Relaxed structures: Ba3Ti2SnO9

One point defect at a time was put into Ba3Ti2SnO9: O vacancy (next to 1 Sn and 1 Ti); Ba vacancy (site 2 of 2). The perfect cell has 30 atoms. Its lattice was held, and the atoms relaxed.

A neutral O vacancy (next to 1 Sn and 1 Ti) in Ba3Ti2SnO9 (P-3m1), 30-atom cell, relaxed in r2SCAN (VASP):
29
Lattice="5.7175 0 0 -2.8588 4.9515 0 0 0 14.0097" pbc="T T T"
O 2.976 0.057 0.023
O 1.537 2.549 0.023
Ti -0.079 3.256 1.023
Ba 2.857 1.649 2.334
O 0.213 1.9 2.288
O -1.106 4.186 2.288
Sn 2.766 4.898 3.415
O 1.376 0.795 4.695
Ba -0.071 3.26 4.724
O 4.187 0.859 4.786
O 2.838 3.197 4.786
Ti 2.772 1.601 5.808
O 1.365 2.45 7.028
O -0.055 4.909 7.028
Ba 2.8 4.918 7.002
O 4.264 2.462 7.074
Ti -0.053 3.27 8.11
Ba 2.836 1.637 9.271
O -0.001 1.686 9.349
O -1.399 4.108 9.349
O 1.382 4.099 9.324
Sn 2.839 4.94 10.484
Ba 0.008 3.305 11.612
O 4.274 0.86 11.733
O 2.882 3.271 11.733
O 1.461 0.843 11.769
Ti 2.833 1.635 12.813
Ba 0.028 0.016 13.973
O -1.38 2.504 14.008

A neutral O vacancy (next to 1 Sn and 1 Ti) in Ba3Ti2SnO9 (P-3m1), 30-atom cell, relaxed in PBEsol (VASP):
29
Lattice="5.687 0 0 -2.8435 4.9251 0 0 0 13.9369" pbc="T T T"
O 2.973 0.062 0.035
O -1.366 2.495 0
O 1.54 2.544 0.035
Ti -0.07 3.243 1.021
Ba 2.834 1.636 2.319
O 0.224 1.894 2.287
O -1.092 4.172 2.287
Sn 2.735 4.863 3.381
O 1.363 0.787 4.677
Ba -0.088 3.233 4.697
O 4.162 0.851 4.758
O 2.818 3.18 4.758
Ti 2.738 1.581 5.77
O 1.359 2.434 6.987
O 4.24 2.448 7.037
O -0.055 4.885 6.987
Ba 2.774 4.885 6.957
Ti -0.059 3.249 8.06
Ba 2.82 1.628 9.213
O 0.004 1.686 9.299
O -1.381 4.085 9.299
O 1.373 4.076 9.269
Sn 2.825 4.914 10.428
Ba 0.009 3.289 11.547
O 1.455 0.84 11.72
O 4.252 0.86 11.68
O 2.87 3.252 11.68
Ti 2.822 1.629 12.754
Ba 0.029 0.017 13.896

A neutral Ba vacancy (site 2 of 2) in Ba3Ti2SnO9 (P-3m1), 30-atom cell, spin-polarized, relaxed in r2SCAN (VASP):
{"group": "P-3m1", "cell": {"a": 5.718, "c": 14.01}, "sites": [["Ba", "1b", 0, 0, 0.5], ["Ba", "2d", "1/3", "2/3", 0.3376], ["Ba", "2d", "1/3", "2/3", 0.8397], ["O", "3e", 0, 0.5, 0], ["O", "3f", 0, 0.5, 0.5], ["O", "6i", 0.1703, 0.3405, 0.6653], ["O", "6i", 0.1738, 0.3477, 0.165], ["Sn", "2c", 0, 0, 0.246], ["Ti", "2d", "1/3", "2/3", 0.0884], ["Ti", "2d", "1/3", "2/3", 0.5839]]}

A neutral Ba vacancy (site 2 of 2) in Ba3Ti2SnO9 (P-3m1), 30-atom cell, spin-polarized, relaxed in PBEsol (VASP):
{"group": "P-3m1", "cell": {"a": 5.687, "c": 13.937}, "sites": [["Ba", "1b", 0, 0, 0.5], ["Ba", "2d", "1/3", "2/3", 0.3356], ["Ba", "2d", "1/3", "2/3", 0.8403], ["O", "3e", 0, 0.5, 0], ["O", "3f", 0, 0.5, 0.5], ["O", "6i", 0.1704, 0.3408, 0.6644], ["O", "6i", 0.1753, 0.3506, 0.1655], ["Sn", "2c", 0, 0, 0.2449], ["Ti", "2d", "1/3", "2/3", 0.081], ["Ti", "2d", "1/3", "2/3", 0.5837]]}
